Monoclinic Na2In2S3 from first principles

The starting structure is that of Na2Ga2Se3 (C2/m), with Ga replaced by In and Se replaced by S.

Structure relaxed by PBE in the program VASP. Also run on that structure: the hybrid PBE0@PBE (GPAW). Relaxed separately: the machine-learned potential PET-MAD-S 1.6.

Computing times, on virtual CPUs of a shared server
Method | k-points | One run
PBE (VASP) | 4×4×3 | not given
PBE0@PBE (GPAW) | 2×2×2 | 1.7 min on 4 CPUs
PET-MAD-S 1.6 | n/a | under 1 s on 1 CPU
One run is the wall time to compute the 14-atom cell from scratch, at fixed geometry with those k-points, plus any analysis of its bands, orbitals and charges, which differs between methods.

The formation energy's elemental references include the S8 molecule.

{"space_group": "C2/m (No. 12)", "abc_angstrom": [6.941, 12.008, 8.86], "angles": [90, 104.82, 90], "sites": [["Na", "4g", 0, 0.338, 0], ["Na", "2a", 0, 0, 0], ["Na", "2d", 0, 0.5, 0.5], ["S", "8j", 0.237, 0.167, 0.2144], ["S", "4i", 0.7386, 0, 0.2195], ["In", "8j", 0.0542, 0.1676, 0.6615]]}

Na has 6 S at 2.94 to 3.38 Å.

Property | Method and value
Band gap (eV) | PBE gives 1.37, PBE0@PBE gives 2.78
Formation energy (eV/atom) | PBE gives −0.835, PET-MAD-S 1.6 gives −1.059
Volume per atom (Å³) | PBE gives 25.50, PET-MAD-S 1.6 gives 24.59
Bulk modulus (GPa) | PET-MAD-S 1.6 gives 33
Harmonic-mean electron mass (m_e) | PBE gives 0.248
Harmonic-mean hole mass (m_e) | PBE gives 0.61

In PBE the gap is direct; the valence edge is mainly S p; the conduction edge is mainly In s, S s and S p.

At 0 K, PET-MAD-S 1.6 finds it unstable, with imaginary vibration at the zone centre (down to 66i cm⁻¹).